Relaxed structures: HfSiC2

In HfSiC2, one C atom in 16 (site 6 of 8) was replaced by B, N or P. All runs used one cell of 32 atoms, in which the atoms and the lattice relaxed.

HfSiC2 (P1), relaxed in PBEsol:
32
Lattice="0.0005 -6.5711 -0.0015 1.5043 -3.287 -5.7747 10.7686 -1.6437 -0.1993" pbc="T T T"
C 12.224 -8.216 -5.854
C 12.223 -4.931 -5.853
Hf 7.231 -8.214 -5.136
Hf 7.231 -4.929 -5.135
Si 4.498 -6.572 -4.909
Si 4.497 -3.287 -4.908
Si 1.794 -8.215 -4.687
Si 1.793 -4.93 -4.686
C 9.253 -8.215 -4.553
C 9.253 -4.93 -4.552
C 3.656 -8.216 -4.329
C 3.656 -4.93 -4.328
C 6.252 -6.571 -4.184
C 6.251 -3.286 -4.183
Si 9.684 -9.858 -3.634
Si 9.684 -6.573 -3.633
C 11.558 -9.859 -3.241
C 11.558 -6.573 -3.24
Si 6.745 -6.572 -2.374
Si 6.744 -3.287 -2.373
Hf 4.047 -8.214 -2.142
C 8.596 -6.572 -2.116
Hf 4.047 -4.929 -2.141
C 8.596 -3.287 -2.116
Hf 1.12 -6.572 -1.717
Hf 1.12 -3.287 -1.716
C 6.151 -8.215 -1.513
C 6.151 -4.93 -1.512
C 3.204 -6.572 -1.078
C 3.204 -3.286 -1.077
Hf 8.65 -8.215 -0.787
Hf 8.65 -4.93 -0.786

B substituting for C (site 6 of 8) in HfSiC2 (P1), 1 in 16, spin-polarized, relaxed in PBEsol:
32
Lattice="0.0039 -6.6195 0.008 1.313 -3.3043 -5.5633 10.8568 -1.6619 0.1928" pbc="T T T"
C 12.072 -8.286 -5.34
Si 4.275 -9.941 -4.763
Si 4.295 -6.602 -4.762
Hf 6.72 -8.28 -4.674
Si 1.639 -8.266 -4.596
Si 1.616 -4.966 -4.608
Hf 7.133 -4.96 -4.485
C 3.457 -4.97 -4.29
C 3.494 -8.263 -4.239
C 9.22 -4.972 -4.058
B 8.861 -8.291 -3.819
C 5.892 -6.577 -3.594
C 5.872 -3.354 -3.59
Si 9.706 -6.527 -3.152
Si 9.717 -3.419 -3.155
C 11.557 -9.954 -2.757
C 11.538 -6.603 -2.768
Hf 4.32 -4.96 -2.198
Hf 4.28 -8.276 -2.105
Si 6.736 -6.633 -1.875
Si 6.736 -3.295 -1.879
Hf 1.257 -6.61 -1.745
C 8.564 -6.574 -1.702
C 8.567 -3.355 -1.708
Hf 1.221 -3.311 -1.691
C 3.38 -6.593 -1.069
C 6.253 -4.962 -1.083
C 3.37 -3.334 -1.076
C 6.239 -1.654 -1.029
Hf 8.769 -8.273 -0.458
Hf 8.605 -4.965 -0.325
C 10.856 -8.277 0.189

N substituting for C (site 6 of 8) in HfSiC2 (P1), 1 in 16, relaxed in PBEsol:
32
Lattice="-0.0007 -6.5459 0.0021 1.2903 -3.271 -5.5961 10.821 -1.6355 0.2231" pbc="T T T"
Si 4.275 -9.817 -4.798
Si 4.279 -6.542 -4.798
Si 1.617 -8.184 -4.667
Si 1.618 -4.904 -4.664
Hf 7.008 -4.907 -4.524
Hf 7.095 -8.182 -4.37
C 3.45 -8.178 -4.278
C 3.453 -4.908 -4.26
C 9.098 -4.911 -4.065
N 9.169 -8.183 -3.973
C 5.876 -6.544 -3.585
C 5.873 -3.271 -3.585
Si 9.621 -6.517 -3.14
Si 9.622 -3.301 -3.142
C 11.444 -9.818 -2.824
C 11.443 -6.545 -2.822
Hf 4.256 -8.181 -2.156
Hf 4.262 -4.908 -2.131
Hf 1.214 -6.546 -1.791
Si 6.633 -6.529 -1.784
Hf 1.205 -3.272 -1.785
Si 6.633 -3.286 -1.786
C 8.47 -6.517 -1.724
C 8.47 -3.299 -1.727
C 3.291 -6.549 -1.101
C 3.287 -3.264 -1.103
C 6.166 -1.635 -1.012
C 6.148 -4.907 -0.895
Hf 8.68 -8.182 -0.43
Hf 8.654 -4.907 -0.375
C 10.786 -8.184 0.18
C 10.766 -4.907 0.184

P substituting for C (site 6 of 8) in HfSiC2 (P1), 1 in 16, relaxed in PBEsol:
32
Lattice="0.0052 -6.6163 -0.1771 1.3366 -3.4673 -5.7842 10.7754 -1.6724 0.0692" pbc="T T T"
C 12.102 -11.713 -5.885
Hf 6.362 -8.336 -5.285
Si 4.206 -6.733 -5.022
Si 4.22 -3.503 -4.972
Si 1.667 -8.422 -4.934
Si 1.599 -5.101 -4.845
Hf 7.007 -5.079 -4.822
C 3.513 -8.466 -4.536
P 8.799 -8.12 -4.472
C 3.413 -5.139 -4.525
C 9.09 -4.935 -4.286
C 5.795 -6.687 -3.836
C 5.848 -3.437 -3.809
C 0.74 -8.339 -3.266
Si 9.677 -6.429 -3.33
Si 9.668 -3.463 -3.337
C 0.728 -4.999 -3.145
Hf 4.367 -5.065 -2.493
Hf 4.339 -8.362 -2.397
Si 6.702 -6.747 -2.15
Si 6.722 -3.41 -2.095
C 8.527 -6.769 -1.962
Hf 1.263 -6.697 -1.927
C 8.554 -3.349 -1.917
Hf 1.336 -3.382 -1.819
C 6.248 -5.106 -1.343
C 3.379 -6.663 -1.216
C 3.452 -3.488 -1.068
C 6.237 -1.809 -1.135
Hf 8.703 -5.061 -0.74
Hf 8.642 -1.775 -0.484
C 0.005 -3.288 -0.096
